Relaxed structures: Zn3InAlO6

A uniaxial stress strained Zn3InAlO6 along [1-100]. Positive strain is tensile. Indices refer to the conventional cell of the ordered crystal (R3m). The atoms and the rest of the lattice relaxed, so that the only stress is the imposed one.

Zn3InAlO6 (R3m), -1.2% uniaxial strain along [1-100], relaxed in PBEsol (VASP):
{"group": "Cm", "cell": {"a": 5.567, "b": 3.271, "c": 13.95, "beta": 97.56}, "sites": [["Al", "2a", 0.1372, 0, 0.4106], ["In", "2a", 0.0018, 0, 0.0051], ["O", "2a", 0.0945, 0, 0.2743], ["O", "2a", 0.1846, 0, 0.5473], ["O", "2a", 0.1937, 0.5, 0.0856], ["O", "2a", 0.3018, 0.5, 0.4109], ["O", "2a", 0.31, 0, 0.9249], ["O", "2a", 0.4094, 0.5, 0.7369], ["Zn", "2a", 0.2425, 0.5, 0.227], ["Zn", "2a", 0.2608, 0, 0.7831], ["Zn", "2a", 0.3636, 0.5, 0.5944]]}

Zn3InAlO6 (R3m), -1.2% uniaxial strain along [1-100], relaxed in r2SCAN (VASP):
{"group": "Cm", "cell": {"a": 5.566, "b": 3.27, "c": 13.945, "beta": 97.57}, "sites": [["Al", "2a", 0.1371, 0, 0.4107], ["In", "2a", 0.0016, 0, 0.0052], ["O", "2a", 0.0944, 0, 0.2748], ["O", "2a", 0.1842, 0, 0.5468], ["O", "2a", 0.1936, 0.5, 0.0858], ["O", "2a", 0.3017, 0.5, 0.4109], ["O", "2a", 0.3097, 0, 0.9249], ["O", "2a", 0.4102, 0.5, 0.7366], ["Zn", "2a", 0.2424, 0.5, 0.2275], ["Zn", "2a", 0.2619, 0, 0.7828], ["Zn", "2a", 0.3633, 0.5, 0.594]]}

Zn3InAlO6 (R3m), -2.4% uniaxial strain along [1-100], relaxed in PBEsol (VASP):
{"group": "Cm", "cell": {"a": 5.5, "b": 3.29, "c": 13.976, "beta": 97.34}, "sites": [["Al", "2a", 0.1376, 0, 0.4106], ["In", "2a", 0.0021, 0, 0.0051], ["O", "2a", 0.098, 0, 0.2744], ["O", "2a", 0.1866, 0, 0.5471], ["O", "2a", 0.1922, 0.5, 0.0857], ["O", "2a", 0.2998, 0.5, 0.4109], ["O", "2a", 0.3121, 0, 0.9247], ["O", "2a", 0.4061, 0.5, 0.7367], ["Zn", "2a", 0.2428, 0.5, 0.2268], ["Zn", "2a", 0.2606, 0, 0.7833], ["Zn", "2a", 0.3621, 0.5, 0.5946]]}

Zn3InAlO6 (R3m), -2.4% uniaxial strain along [1-100], relaxed in r2SCAN (VASP):
{"group": "Cm", "cell": {"a": 5.498, "b": 3.289, "c": 13.973, "beta": 97.39}, "sites": [["Al", "2a", 0.1372, 0, 0.4107], ["In", "2a", 0.0016, 0, 0.0052], ["O", "2a", 0.0972, 0, 0.275], ["O", "2a", 0.1864, 0, 0.5467], ["O", "2a", 0.192, 0.5, 0.0859], ["O", "2a", 0.2996, 0.5, 0.4109], ["O", "2a", 0.3114, 0, 0.9247], ["O", "2a", 0.4078, 0.5, 0.7364], ["Zn", "2a", 0.2418, 0.5, 0.2274], ["Zn", "2a", 0.2627, 0, 0.783], ["Zn", "2a", 0.3621, 0.5, 0.5942]]}

Zn3InAlO6 (R3m), -3.6% uniaxial strain along [1-100], relaxed in PBEsol (VASP):
{"group": "Cm", "cell": {"a": 5.432, "b": 3.311, "c": 13.999, "beta": 97.12}, "sites": [["Al", "2a", 0.1379, 0, 0.4106], ["In", "2a", 0.0024, 0, 0.0051], ["O", "2a", 0.1019, 0, 0.2746], ["O", "2a", 0.1887, 0, 0.5469], ["O", "2a", 0.1904, 0.5, 0.0859], ["O", "2a", 0.2974, 0.5, 0.4108], ["O", "2a", 0.3145, 0, 0.9245], ["O", "2a", 0.4027, 0.5, 0.7365], ["Zn", "2a", 0.2433, 0.5, 0.2267], ["Zn", "2a", 0.2604, 0, 0.7834], ["Zn", "2a", 0.3604, 0.5, 0.5947]]}

Zn3InAlO6 (R3m), -3.6% uniaxial strain along [1-100], relaxed in r2SCAN (VASP):
{"group": "Cm", "cell": {"a": 5.431, "b": 3.31, "c": 13.991, "beta": 97.14}, "sites": [["Al", "2a", 0.1381, 0, 0.4107], ["In", "2a", 0.0023, 0, 0.0052], ["O", "2a", 0.1017, 0, 0.2751], ["O", "2a", 0.1886, 0, 0.5465], ["O", "2a", 0.1906, 0.5, 0.0861], ["O", "2a", 0.2978, 0.5, 0.4108], ["O", "2a", 0.3141, 0, 0.9245], ["O", "2a", 0.4028, 0.5, 0.7363], ["Zn", "2a", 0.243, 0.5, 0.2273], ["Zn", "2a", 0.2606, 0, 0.7831], ["Zn", "2a", 0.3603, 0.5, 0.5943]]}

Zn3InAlO6 (R3m), -3.6% uniaxial strain along [1-100], other dimensions held, relaxed in PBEsol (VASP):
{"group": "Cm", "cell": {"a": 5.432, "b": 3.253, "c": 13.909, "beta": 97.48}, "sites": [["Al", "2a", 0.1378, 0, 0.4107], ["In", "2a", 0.0019, 0, 0.005], ["O", "2a", 0.0978, 0, 0.2745], ["O", "2a", 0.1875, 0, 0.5472], ["O", "2a", 0.1921, 0.5, 0.0861], ["O", "2a", 0.2995, 0.5, 0.4109], ["O", "2a", 0.3119, 0, 0.9241], ["O", "2a", 0.4057, 0.5, 0.7366], ["Zn", "2a", 0.2416, 0.5, 0.2265], ["Zn", "2a", 0.2611, 0, 0.7833], ["Zn", "2a", 0.3631, 0.5, 0.5951]]}

Zn3InAlO6 (R3m), -3.6% uniaxial strain along [1-100], other dimensions held, relaxed in r2SCAN (VASP):
{"group": "Cm", "cell": {"a": 5.431, "b": 3.252, "c": 13.906, "beta": 97.48}, "sites": [["Al", "2a", 0.1379, 0, 0.4108], ["In", "2a", 0.0018, 0, 0.0051], ["O", "2a", 0.0977, 0, 0.275], ["O", "2a", 0.1874, 0, 0.5467], ["O", "2a", 0.1921, 0.5, 0.0862], ["O", "2a", 0.2998, 0.5, 0.4109], ["O", "2a", 0.3116, 0, 0.9241], ["O", "2a", 0.4059, 0.5, 0.7363], ["Zn", "2a", 0.2415, 0.5, 0.227], ["Zn", "2a", 0.2614, 0, 0.7831], ["Zn", "2a", 0.363, 0.5, 0.5948]]}
